Relaxed structures: Ba2NiAuAs2

One point defect at a time was put into Ba2NiAuAs2: Ni vacancy; As vacancy (next to 3 Ni); Au interstitial. The perfect cell has 24 atoms. Its lattice was held, and the atoms relaxed.

Ba2NiAuAs2 (P-6m2), relaxed in PBEsol (VASP):
{"group": "P-6m2", "cell": {"a": 4.312, "c": 9.346}, "sites": [["As", "1d", "1/3", "2/3", 0.5], ["As", "1e", "2/3", "1/3", 0], ["Au", "1f", "2/3", "1/3", 0.5], ["Ba", "2g", 0, 0, 0.2368], ["Ni", "1c", "1/3", "2/3", 0]]}

A neutral Ni vacancy in Ba2NiAuAs2 (P-6m2), 24-atom cell, relaxed in r2SCAN (VASP):
{"group": "P-6m2", "cell": {"a": 8.719, "c": 9.466}, "sites": [["As", "1c", "1/3", "2/3", 0], ["As", "1f", "2/3", "1/3", 0.5], ["As", "3j", 0.3012, 0.1506, 0], ["As", "3k", 0.1679, 0.3357, 0.5], ["Au", "1d", "1/3", "2/3", 0.5], ["Au", "3k", 0.3349, 0.1674, 0.5], ["Ba", "2g", 0, 0, 0.2514], ["Ba", "6n", 0.5003, 0.0005, 0.2343], ["Ni", "3j", 0.1634, 0.3267, 0]]}

A neutral Ni vacancy in Ba2NiAuAs2 (P-6m2), 24-atom cell, relaxed in PBEsol (VASP):
{"group": "P-6m2", "cell": {"a": 8.625, "c": 9.346}, "sites": [["As", "1c", "1/3", "2/3", 0], ["As", "1f", "2/3", "1/3", 0.5], ["As", "3j", 0.3032, 0.1516, 0], ["As", "3k", 0.1677, 0.3355, 0.5], ["Au", "1d", "1/3", "2/3", 0.5], ["Au", "3k", 0.3346, 0.1673, 0.5], ["Ba", "2g", 0, 0, 0.2493], ["Ba", "6n", 0.5005, 0.001, 0.2325], ["Ni", "3j", 0.1652, 0.3304, 0]]}

A neutral As vacancy (next to 3 Ni) in Ba2NiAuAs2 (P-6m2), 24-atom cell, spin-polarized, relaxed in r2SCAN (VASP):
{"group": "P-6m2", "cell": {"a": 8.719, "c": 9.466}, "sites": [["As", "1d", "1/3", "2/3", 0.5], ["As", "3j", 0.0141, 0.5071, 0], ["As", "3k", 0.3309, 0.1655, 0.5], ["Au", "1b", 0, 0, 0.5], ["Au", "3k", 0.0019, 0.501, 0.5], ["Ba", "2i", "2/3", "1/3", 0.2552], ["Ba", "6n", 0.1663, 0.3325, 0.2357], ["Ni", "1c", "1/3", "2/3", 0], ["Ni", "3j", 0.4177, 0.2089, 0]]}

A neutral As vacancy (next to 3 Ni) in Ba2NiAuAs2 (P-6m2), 24-atom cell, spin-polarized, relaxed in PBEsol (VASP):
{"group": "P-6m2", "cell": {"a": 8.625, "c": 9.346}, "sites": [["As", "1d", "1/3", "2/3", 0.5], ["As", "3j", 0.0146, 0.5073, 0], ["As", "3k", 0.3314, 0.1657, 0.5], ["Au", "1b", 0, 0, 0.5], ["Au", "3k", 0.0013, 0.5007, 0.5], ["Ba", "2i", "2/3", "1/3", 0.2516], ["Ba", "6n", 0.1661, 0.3321, 0.2354], ["Ni", "1c", "1/3", "2/3", 0], ["Ni", "3j", 0.4107, 0.2054, 0]]}
